Crystal record: SbTaO4 (I41/a)

SbTaO4 was modelled from BiTaO4 (I41/a) by replacing Bi by Sb.

How was it computed?
Structure relaxed by r2SCAN in our DFT code. Also run on that structure: G0W0@HSE06 (VASP). Relaxed separately: PBEsol (our DFT code).

Computing times, on virtual CPUs of a shared AMD EPYC server
Method | k-points | One run
r2SCAN (our DFT code) | 7×7×7 | 70 s on 1 CPU
PBEsol (our DFT code) | 7×7×7 | 32 s on 1 CPU
r2SCAN+D3(BJ) (our DFT code) | 7×7×7 | 67 s on 2 CPUs
HSE06 (our DFT code) | 3×3×3 | 52 s on 1 CPU
HISS (our DFT code) | 3×3×3 | 67 s on 1 CPU
G0W0@HSE06 (VASP) | 3×3×3 | not given
evGW@r2SCAN (VASP) | 3×3×3 | not given
One run is the wall time to compute the 12-atom cell from scratch, at fixed geometry with those k-points, plus any analysis of its bands, orbitals and charges, which differs between methods. Semilocal runs correct the energies, forces and stresses of HSE06 (our DFT code) and HISS (our DFT code) for a coarse k-mesh, and a single run's time leaves them out.

A machine-learned potential finds that this structure, once disturbed, distorts and gains at least 57 meV per atom. The G0W0@HSE06 k-mesh misses a band edge, which was reached by a step of 0.50 eV along the r2SCAN bands. Spin-orbit coupling is left out of the properties listed below, though the crystal holds Sb.

Where are the atoms?
{"space_group": "I41/a (No. 88, origin choice 1)", "abc_angstrom": [5.244, 5.244, 11.07], "angles": [90, 90, 90], "sites": [["O", "16f", 0.2556, 0.3194, 0.0904], ["Ta", "4b", 0, 0, 0.5], ["Sb", "4a", 0, 0, 0]]}

What does the calculation predict?
Band gap (eV): r2SCAN gives 2.69, G0W0@HSE06 gives 3.64, PBEsol gives 2.30
Formation energy (eV/atom): r2SCAN gives −2.212, PBEsol gives −2.131
Volume per atom (Å³): r2SCAN gives 12.69, PBEsol gives 12.50
Harmonic-mean electron mass (m_e): r2SCAN gives 0.859, PBEsol gives 0.821

In r2SCAN the gap is indirect; the valence edge is mainly O p and Sb s; the conduction edge is mainly Ta d and Sb p. evGW@r2SCAN tends to overestimate gaps. The self-consistent evGW@r2SCAN in the program VASP gives a band gap of 3.64 eV. HLE16 in the program VASP disagrees on the harmonic-mean electron mass, giving 1.128 m_e.

What is known of its stability?
At 0 K, r2SCAN finds it unstable, with imaginary vibration at the zone centre (down to 111i cm⁻¹), though local-orbital WC in the program SIESTA finds no imaginary vibration at the zone centre.